Relaxed structures: Mo3ReS8

One point defect at a time was put into Mo3ReS8: S vacancy (site 2 of 4); S vacancy (site 3 of 4); S-on-Mo antisite (site 3 of 3). The perfect cell has 24 atoms. Its lattice was held, and the atoms relaxed.

A neutral S vacancy (site 2 of 4) in Mo3ReS8 (Pmm2), 24-atom cell, relaxed in PBE+D3(BJ) (GPAW):
23
Lattice="-6.2652 0 0 3.1326 0 5.4495 0 12.0368 0" pbc="T T T"
S -4.691 1.565 0.86
S -1.574 1.565 0.86
Mo -4.7 6.009 0.91
Mo -1.566 6.009 0.91
S -4.731 10.508 0.92
S -1.534 10.508 0.92
Mo -3.133 0.023 1.801
S -3.133 4.441 1.821
S 0 4.441 1.825
S -3.133 7.578 1.819
S 0 7.582 1.82
Mo 0 0.038 1.865
S -3.133 1.556 3.618
Mo -3.133 6.011 3.635
Mo 0 6.015 3.636
S -3.133 10.484 3.627
S 0 10.534 3.67
S -1.564 4.441 4.543
S 1.564 4.441 4.543
S -1.567 7.582 4.546
S 1.567 7.582 4.546
Re -1.603 12.007 4.533
Re 1.603 12.007 4.533

A neutral S vacancy (site 3 of 4) in Mo3ReS8 (Pmm2), 24-atom cell, relaxed in PBE+D3(BJ) (GPAW):
23
Lattice="-6.2652 0 0 3.1326 0 5.4495 0 12.0368 0" pbc="T T T"
S -4.697 1.627 0.923
S -1.568 1.627 0.923
Mo -4.721 6.018 0.906
Mo -1.544 6.018 0.906
S -4.693 10.423 0.92
S -1.572 10.423 0.92
Mo -3.133 0.009 1.749
Mo 0 0.003 1.733
S -3.133 4.45 1.816
S -3.133 7.57 1.778
S 0 7.566 1.806
S 0 1.537 3.623
Mo -3.133 6.011 3.622
Mo 0 6.017 3.597
S 0 10.509 3.627
S -3.133 1.52 3.658
S -3.133 10.535 3.657
S -1.574 4.449 4.525
S 1.574 4.449 4.525
S -1.54 7.571 4.544
S 1.54 7.571 4.544
Re -1.54 0.009 4.638
Re 1.54 0.009 4.638

A neutral S-on-Mo antisite (site 3 of 3) in Mo3ReS8 (Pmm2), 24-atom cell, relaxed in PBE+D3(BJ) (GPAW):
{"group": "Amm2", "cell": {"a": 12.037, "b": 6.265, "c": 10.899}, "sites": [["Mo", "2b", 0.5, 0, 0.8283], ["Mo", "4d", 0, 0.2476, 0.9089], ["Mo", "4e", 0.5, 0.2427, 0.081], ["Re", "2a", 0, 0, 0.1682], ["Re", "2a", 0, 0, 0.6725], ["S", "2b", 0.5, 0, 0.3959], ["S", "4c", 0.132, 0, 0.3302], ["S", "4c", 0.1347, 0, 0.8319], ["S", "4c", 0.3699, 0, 0.1626], ["S", "4c", 0.37, 0, 0.6636], ["S", "8f", 0.1278, 0.2489, 0.5815], ["S", "8f", 0.3684, 0.2427, 0.9131]]}
